Trigonal CuBiAsCl from first principles

The starting structure is that of CdS (P6_3mc), with S replaced by equal parts of As and Cl and Cd replaced by equal parts of Cu and Bi in one ordered arrangement.

The geometry is from PBE+D3(BJ) (VASP, 500 eV cutoff) under symmetry constraints. Single-point runs followed with the hybrid HSEsol (VASP) and r2SCAN+D3(BJ) (VASP). Values from the machine-learned potential PET-MAD-S 1.6+D3(BJ) follow a separate relaxation.

Computing times, on virtual CPUs of a shared server
Method | k-points | One run
PBE+D3(BJ) (VASP) | 9×9×4 | 2.1 min on 1 CPU
r2SCAN+D3(BJ) (VASP) | 9×9×4 | 8.6 min on 1 CPU
HSEsol (VASP) | 5×5×2 | 7.1 min on 2 CPUs
PET-MAD-S 1.6+D3(BJ) | n/a | under 1 s on 1 CPU
One run is the wall time to compute the 4-atom cell from scratch, at fixed geometry with those k-points, plus any analysis of its bands, orbitals and charges, which differs between methods.

A machine-learned potential finds that this structure, once disturbed, distorts and gains at least 9 meV per atom. Spin-orbit coupling is left out of the properties listed below, though the crystal holds Bi. In PBE+D3(BJ), the conduction edge lies off the points of symmetry and was only roughly located, which at times puts the electron mass 10% or more off. In PBE+D3(BJ), the valence edge lies off the points of symmetry and was only roughly located, which at times puts the hole mass 10% or more off.

Property | Method and value
Band gap (eV) | PBE+D3(BJ) gives 0.65, HSEsol gives 1.28, r2SCAN+D3(BJ) gives 0.79
Formation energy (eV/atom) | PBE+D3(BJ) gives −0.180, PET-MAD-S 1.6+D3(BJ) gives −0.288
Volume per atom (Å³) | PBE+D3(BJ) gives 26.70, PET-MAD-S 1.6+D3(BJ) gives 26.78
Harmonic-mean electron mass (m_e) | PBE+D3(BJ) gives 0.422
Harmonic-mean hole mass (m_e) | PBE+D3(BJ) gives 0.81
Highest TO phonon at Γ (cm⁻¹) | PET-MAD-S 1.6+D3(BJ) gives 250

In PBE+D3(BJ) the gap is indirect.

At 0 K, local-orbital LDA in the program CP2K finds no imaginary vibration at the zone centre, though PET-MAD-S 1.6+D3(BJ) finds it unstable against strain.

Trigonal, P3m1 (No. 156), with a = 3.885 Å, c = 8.173 Å
Cl 1b (1/3, 2/3, 0.929)
Cu 1a (0, 0, 0.020)
As 1a (0, 0, 0.306)
Bi 1b (1/3, 2/3, 0.500)

Cu has 1 As at 2.34 and 3 Cl at 2.36 Å; Bi has 3 As at 2.75 Å.